Relaxed structures: AsTe

Biaxial strain was applied to AsTe in the (001) plane. Positive strain is tensile. The atoms and the rest of the lattice relaxed, so that the only stress is the imposed one.

AsTe (Fm-3m), -1% biaxial strain in the (001) plane, relaxed in PBEsol (VASP):
{"group": "I4/mmm", "cell": {"a": 4.095, "c": 5.878}, "sites": [["As", "2a", 0, 0, 0], ["Te", "2b", 0, 0, 0.5]]}

AsTe (Fm-3m), -0.5% biaxial strain in the (001) plane, relaxed in PBEsol (VASP):
{"group": "I4/mmm", "cell": {"a": 4.116, "c": 5.863}, "sites": [["As", "2a", 0, 0, 0], ["Te", "2b", 0, 0, 0.5]]}

AsTe (Fm-3m), +0.5% biaxial strain in the (001) plane, relaxed in PBEsol (VASP):
{"group": "I4/mmm", "cell": {"a": 4.157, "c": 5.839}, "sites": [["As", "2a", 0, 0, 0], ["Te", "2b", 0, 0, 0.5]]}

AsTe (Fm-3m), +1% biaxial strain in the (001) plane, relaxed in PBEsol (VASP):
{"group": "I4/mmm", "cell": {"a": 4.178, "c": 5.829}, "sites": [["As", "2a", 0, 0, 0], ["Te", "2b", 0, 0, 0.5]]}

AsTe (Fm-3m), +1% biaxial strain in the (001) plane, other dimensions held, relaxed in PBEsol (VASP):
{"group": "I4/mmm", "cell": {"a": 4.178, "c": 5.85}, "sites": [["As", "2a", 0, 0, 0], ["Te", "2b", 0, 0, 0.5]]}
